Ti6TeS (C2/m)

Ti6TeS was modelled from Ti3S (Cmcm) by making a 2 + 2 superlattice of S and Te (001) planes.

Our DFT code relaxed the cell in r2SCAN, with our DFT code's soft PAW datasets, plane waves to 500 eV, Gaussian smearing of 0.1 eV. A copy was also relaxed with the hybrid HSE06 (our DFT code), PBEsol (our DFT code) and the machine-learned potential PET-OMAD-S.

Computing times, on virtual CPUs of a shared AMD EPYC server
Method | k-points | One run
r2SCAN (our DFT code) | 9×9×2 | 3.6 min on 1 CPU
r2SCAN (VASP) | 9×9×2 | not given
PBEsol (our DFT code) | 9×9×2 | 1.8 min on 1 CPU
MS-B86bl (VASP) | 9×9×2 | not given
r2SCAN+SOC (our DFT code) | 9×9×2 | 2.2 min on 6 CPUs
HSE06 (our DFT code) | 9×9×2 | 2 min on 12 CPUs
PET-OMAD-S | n/a | under 1 s on 1 CPU
One run is the wall time to compute the 16-atom cell from scratch, at fixed geometry with those k-points, plus any analysis of its bands, orbitals and charges, which differs between methods.

The formation energy's elemental references include the S8 molecule. HSE06 tends to make a metal's bands too wide and its moments too large, so a GGA is often nearer to measurement. The density of states is a broadened average over interpolated bands, and can be 20% or more from the value at the Fermi level itself.

{"space_group": "C2/m (No. 12)", "abc_angstrom": [9.68, 3.428, 16.146], "angles": [90, 90.18, 90], "sites": [["Te", "4i", 0.2287, 0, 0.3676], ["S", "4i", 0.7639, 0, 0.1164], ["Ti", "4i", 0.0542, 0, 0.6407], ["Ti", "4i", 0.054, 0, 0.1152], ["Ti", "4i", 0.6297, 0, 0.251], ["Ti", "4i", 0.3589, 0, 0.2122], ["Ti", "4i", 0.3732, 0, 0.5167], ["Ti", "4i", 0.3591, 0, 0.0222]]}

At 0 K, PET-OMAD-S finds no imaginary vibration in a supercell of 64 atoms.

Property | r2SCAN | HSE06 | PBEsol | PET-OMAD-S
Formation energy (eV/atom) | −0.629 | −0.632 | −0.639 | −0.651
Volume per atom (Å³) | 16.74 | 16.50 | 16.25 | 16.34
Bulk modulus (GPa) | n/a | n/a | n/a | 126
Density of states within 0.4 eV of E_F (states/eV per atom) | 0.82 | 0.53 | 0.91 | n/a

It has no band gap in r2SCAN, and the states at the Fermi level are mainly Ti d. It has none in HSE06 either.